Relaxed structures: CsRbCaCl4

Biaxial strain was applied to CsRbCaCl4 in the (001) plane. Positive strain is tensile. The atoms and the rest of the lattice relaxed, so that the only stress is the imposed one.

CsRbCaCl4 (I4mm), relaxed in AM05 (VASP):
{"group": "I4mm", "cell": {"a": 5.375, "c": 16.967}, "sites": [["Ca", "2a", 0, 0, 0.3562], ["Cl", "2a", 0, 0, 0.1973], ["Cl", "2a", 0, 0, 0.5168], ["Cl", "4b", 0, 0.5, 0.3531], ["Cs", "2a", 0, 0, 0.9995], ["Rb", "2a", 0, 0, 0.7138]]}

CsRbCaCl4 (I4mm), relaxed in MS2 (VASP):
{"group": "I4mm", "cell": {"a": 5.354, "c": 16.927}, "sites": [["Ca", "2a", 0, 0, 0.3566], ["Cl", "2a", 0, 0, 0.1969], ["Cl", "2a", 0, 0, 0.5178], ["Cl", "4b", 0, 0.5, 0.3528], ["Cs", "2a", 0, 0, 0.9992], ["Rb", "2a", 0, 0, 0.7139]]}

CsRbCaCl4 (I4mm), -2.4% biaxial strain in the (001) plane, relaxed in r2SCAN (our DFT code):
{"group": "I4mm", "cell": {"a": 5.224, "c": 17.146}, "sites": [["Ca", "2a", 0, 0, 0.3565], ["Cl", "2a", 0, 0, 0.1972], ["Cl", "2a", 0, 0, 0.5174], ["Cl", "4b", 0, 0.5, 0.3525], ["Cs", "2a", 0, 0, 0.0009], ["Rb", "2a", 0, 0, 0.7129]]}

CsRbCaCl4 (I4mm), -2.4% biaxial strain in the (001) plane, relaxed in PBEsol (our DFT code):
{"group": "I4mm", "cell": {"a": 5.178, "c": 16.892}, "sites": [["Ca", "2a", 0, 0, 0.3566], ["Cl", "2a", 0, 0, 0.1966], ["Cl", "2a", 0, 0, 0.5179], ["Cl", "4b", 0, 0.5, 0.3527], ["Cs", "2a", 0, 0, 0.0005], ["Rb", "2a", 0, 0, 0.7129]]}

CsRbCaCl4 (I4mm), -2.4% biaxial strain in the (001) plane, relaxed in AM05 (VASP):
{"group": "I4mm", "cell": {"a": 5.246, "c": 17.183}, "sites": [["Ca", "2a", 0, 0, 0.3562], ["Cl", "2a", 0, 0, 0.1978], ["Cl", "2a", 0, 0, 0.5163], ["Cl", "4b", 0, 0.5, 0.353], ["Cs", "2a", 0, 0, 0.0014], ["Rb", "2a", 0, 0, 0.7124]]}

CsRbCaCl4 (I4mm), -2.4% biaxial strain in the (001) plane, relaxed in MS2 (VASP):
{"group": "I4mm", "cell": {"a": 5.226, "c": 17.141}, "sites": [["Ca", "2a", 0, 0, 0.3564], ["Cl", "2a", 0, 0, 0.1972], ["Cl", "2a", 0, 0, 0.5172], ["Cl", "4b", 0, 0.5, 0.3527], ["Cs", "2a", 0, 0, 0.0012], ["Rb", "2a", 0, 0, 0.7125]]}

CsRbCaCl4 (I4mm), -2.4% biaxial strain in the (001) plane, relaxed in LDA (SIESTA):
{"group": "I4mm", "cell": {"a": 5.05, "c": 16.505}, "sites": [["Ca", "2a", 0, 0, 0.3575], ["Cl", "2a", 0, 0, 0.1959], ["Cl", "2a", 0, 0, 0.5198], ["Cl", "4b", 0, 0.5, 0.3517], ["Cs", "2a", 0, 0, 0.0001], ["Rb", "2a", 0, 0, 0.7133]]}

CsRbCaCl4 (I4mm), -1.2% biaxial strain in the (001) plane, relaxed in r2SCAN (our DFT code):
{"group": "I4mm", "cell": {"a": 5.289, "c": 17.044}, "sites": [["Ca", "2a", 0, 0, 0.3564], ["Cl", "2a", 0, 0, 0.197], ["Cl", "2a", 0, 0, 0.5176], ["Cl", "4b", 0, 0.5, 0.3526], ["Cs", "2a", 0, 0, 0], ["Rb", "2a", 0, 0, 0.7137]]}

CsRbCaCl4 (I4mm), -1.2% biaxial strain in the (001) plane, relaxed in PBEsol (our DFT code):
{"group": "I4mm", "cell": {"a": 5.241, "c": 16.789}, "sites": [["Ca", "2a", 0, 0, 0.3565], ["Cl", "2a", 0, 0, 0.1964], ["Cl", "2a", 0, 0, 0.5181], ["Cl", "4b", 0, 0.5, 0.3528], ["Cs", "2a", 0, 0, 0.9995], ["Rb", "2a", 0, 0, 0.7136]]}

CsRbCaCl4 (I4mm), -1.2% biaxial strain in the (001) plane, relaxed in AM05 (VASP):
{"group": "I4mm", "cell": {"a": 5.31, "c": 17.073}, "sites": [["Ca", "2a", 0, 0, 0.3562], ["Cl", "2a", 0, 0, 0.1975], ["Cl", "2a", 0, 0, 0.5165], ["Cl", "4b", 0, 0.5, 0.3531], ["Cs", "2a", 0, 0, 0.0004], ["Rb", "2a", 0, 0, 0.7131]]}

CsRbCaCl4 (I4mm), -1.2% biaxial strain in the (001) plane, relaxed in MS2 (VASP):
{"group": "I4mm", "cell": {"a": 5.29, "c": 17.03}, "sites": [["Ca", "2a", 0, 0, 0.3565], ["Cl", "2a", 0, 0, 0.197], ["Cl", "2a", 0, 0, 0.5175], ["Cl", "4b", 0, 0.5, 0.3528], ["Cs", "2a", 0, 0, 0.0002], ["Rb", "2a", 0, 0, 0.7132]]}

CsRbCaCl4 (I4mm), -1.2% biaxial strain in the (001) plane, relaxed in LDA (SIESTA):
{"group": "I4mm", "cell": {"a": 5.112, "c": 16.412}, "sites": [["Ca", "2a", 0, 0, 0.3572], ["Cl", "2a", 0, 0, 0.1956], ["Cl", "2a", 0, 0, 0.5199], ["Cl", "4b", 0, 0.5, 0.352], ["Cs", "2a", 0, 0, 0.9991], ["Rb", "2a", 0, 0, 0.7142]]}

CsRbCaCl4 (I4mm), +1.2% biaxial strain in the (001) plane, relaxed in r2SCAN (our DFT code):
{"group": "I4mm", "cell": {"a": 5.417, "c": 16.846}, "sites": [["Ca", "2a", 0, 0, 0.3563], ["Cl", "2a", 0, 0, 0.1966], ["Cl", "2a", 0, 0, 0.518], ["Cl", "4b", 0, 0.5, 0.3528], ["Cs", "2a", 0, 0, 0.9981], ["Rb", "2a", 0, 0, 0.7153]]}

CsRbCaCl4 (I4mm), +1.2% biaxial strain in the (001) plane, relaxed in PBEsol (our DFT code):
{"group": "I4mm", "cell": {"a": 5.369, "c": 16.59}, "sites": [["Ca", "2a", 0, 0, 0.3564], ["Cl", "2a", 0, 0, 0.1959], ["Cl", "2a", 0, 0, 0.5187], ["Cl", "4b", 0, 0.5, 0.353], ["Cs", "2a", 0, 0, 0.9976], ["Rb", "2a", 0, 0, 0.7153]]}

CsRbCaCl4 (I4mm), +1.2% biaxial strain in the (001) plane, relaxed in AM05 (VASP):
{"group": "I4mm", "cell": {"a": 5.439, "c": 16.864}, "sites": [["Ca", "2a", 0, 0, 0.3562], ["Cl", "2a", 0, 0, 0.1971], ["Cl", "2a", 0, 0, 0.5171], ["Cl", "4b", 0, 0.5, 0.3532], ["Cs", "2a", 0, 0, 0.9986], ["Rb", "2a", 0, 0, 0.7145]]}

CsRbCaCl4 (I4mm), +1.2% biaxial strain in the (001) plane, relaxed in MS2 (VASP):
{"group": "I4mm", "cell": {"a": 5.419, "c": 16.83}, "sites": [["Ca", "2a", 0, 0, 0.3567], ["Cl", "2a", 0, 0, 0.1968], ["Cl", "2a", 0, 0, 0.518], ["Cl", "4b", 0, 0.5, 0.3528], ["Cs", "2a", 0, 0, 0.9982], ["Rb", "2a", 0, 0, 0.7146]]}

CsRbCaCl4 (I4mm), +1.2% biaxial strain in the (001) plane, relaxed in LDA (SIESTA):
{"group": "I4mm", "cell": {"a": 5.236, "c": 16.222}, "sites": [["Ca", "2a", 0, 0, 0.3569], ["Cl", "2a", 0, 0, 0.195], ["Cl", "2a", 0, 0, 0.5204], ["Cl", "4b", 0, 0.5, 0.3524], ["Cs", "2a", 0, 0, 0.9972], ["Rb", "2a", 0, 0, 0.7158]]}

CsRbCaCl4 (I4mm), +2.4% biaxial strain in the (001) plane, relaxed in r2SCAN (our DFT code):
{"group": "I4mm", "cell": {"a": 5.481, "c": 16.75}, "sites": [["Ca", "2a", 0, 0, 0.3563], ["Cl", "2a", 0, 0, 0.1963], ["Cl", "2a", 0, 0, 0.5183], ["Cl", "4b", 0, 0.5, 0.3529], ["Cs", "2a", 0, 0, 0.9971], ["Rb", "2a", 0, 0, 0.7161]]}

CsRbCaCl4 (I4mm), +2.4% biaxial strain in the (001) plane, relaxed in PBEsol (our DFT code):
{"group": "I4mm", "cell": {"a": 5.432, "c": 16.493}, "sites": [["Ca", "2a", 0, 0, 0.3564], ["Cl", "2a", 0, 0, 0.1956], ["Cl", "2a", 0, 0, 0.519], ["Cl", "4b", 0, 0.5, 0.3531], ["Cs", "2a", 0, 0, 0.9965], ["Rb", "2a", 0, 0, 0.7161]]}

CsRbCaCl4 (I4mm), +2.4% biaxial strain in the (001) plane, relaxed in AM05 (VASP):
{"group": "I4mm", "cell": {"a": 5.504, "c": 16.764}, "sites": [["Ca", "2a", 0, 0, 0.3562], ["Cl", "2a", 0, 0, 0.1969], ["Cl", "2a", 0, 0, 0.5174], ["Cl", "4b", 0, 0.5, 0.3533], ["Cs", "2a", 0, 0, 0.9976], ["Rb", "2a", 0, 0, 0.7152]]}

CsRbCaCl4 (I4mm), +2.4% biaxial strain in the (001) plane, relaxed in MS2 (VASP):
{"group": "I4mm", "cell": {"a": 5.483, "c": 16.73}, "sites": [["Ca", "2a", 0, 0, 0.3567], ["Cl", "2a", 0, 0, 0.1966], ["Cl", "2a", 0, 0, 0.5183], ["Cl", "4b", 0, 0.5, 0.3528], ["Cs", "2a", 0, 0, 0.9972], ["Rb", "2a", 0, 0, 0.7154]]}

CsRbCaCl4 (I4mm), +2.4% biaxial strain in the (001) plane, relaxed in LDA (SIESTA):
{"group": "I4mm", "cell": {"a": 5.299, "c": 16.128}, "sites": [["Ca", "2a", 0, 0, 0.3568], ["Cl", "2a", 0, 0, 0.1946], ["Cl", "2a", 0, 0, 0.5207], ["Cl", "4b", 0, 0.5, 0.3525], ["Cs", "2a", 0, 0, 0.9961], ["Rb", "2a", 0, 0, 0.7167]]}

CsRbCaCl4 (I4mm), +2.4% biaxial strain in the (001) plane, other dimensions held, relaxed in r2SCAN (our DFT code):
{"group": "I4mm", "cell": {"a": 5.481, "c": 16.944}, "sites": [["Ca", "2a", 0, 0, 0.3562], ["Cl", "2a", 0, 0, 0.1972], ["Cl", "2a", 0, 0, 0.5171], ["Cl", "4b", 0, 0.5, 0.353], ["Cs", "2a", 0, 0, 0.9978], ["Rb", "2a", 0, 0, 0.7158]]}

CsRbCaCl4 (I4mm), +2.4% biaxial strain in the (001) plane, other dimensions held, relaxed in PBEsol (our DFT code):
{"group": "I4mm", "cell": {"a": 5.432, "c": 16.689}, "sites": [["Ca", "2a", 0, 0, 0.3563], ["Cl", "2a", 0, 0, 0.1965], ["Cl", "2a", 0, 0, 0.5177], ["Cl", "4b", 0, 0.5, 0.3533], ["Cs", "2a", 0, 0, 0.9973], ["Rb", "2a", 0, 0, 0.7156]]}

CsRbCaCl4 (I4mm), +2.4% biaxial strain in the (001) plane, other dimensions held, relaxed in AM05 (VASP):
{"group": "I4mm", "cell": {"a": 5.504, "c": 16.966}, "sites": [["Ca", "2a", 0, 0, 0.356], ["Cl", "2a", 0, 0, 0.1978], ["Cl", "2a", 0, 0, 0.5161], ["Cl", "4b", 0, 0.5, 0.3534], ["Cs", "2a", 0, 0, 0.9982], ["Rb", "2a", 0, 0, 0.7151]]}

CsRbCaCl4 (I4mm), +2.4% biaxial strain in the (001) plane, other dimensions held, relaxed in MS2 (VASP):
{"group": "I4mm", "cell": {"a": 5.483, "c": 16.927}, "sites": [["Ca", "2a", 0, 0, 0.3568], ["Cl", "2a", 0, 0, 0.1974], ["Cl", "2a", 0, 0, 0.5173], ["Cl", "4b", 0, 0.5, 0.3528], ["Cs", "2a", 0, 0, 0.9978], ["Rb", "2a", 0, 0, 0.715]]}

CsRbCaCl4 (I4mm), +2.4% biaxial strain in the (001) plane, other dimensions held, relaxed in LDA (SIESTA):
{"group": "I4mm", "cell": {"a": 5.299, "c": 16.317}, "sites": [["Ca", "2a", 0, 0, 0.3566], ["Cl", "2a", 0, 0, 0.1954], ["Cl", "2a", 0, 0, 0.5195], ["Cl", "4b", 0, 0.5, 0.3526], ["Cs", "2a", 0, 0, 0.9969], ["Rb", "2a", 0, 0, 0.7161]]}
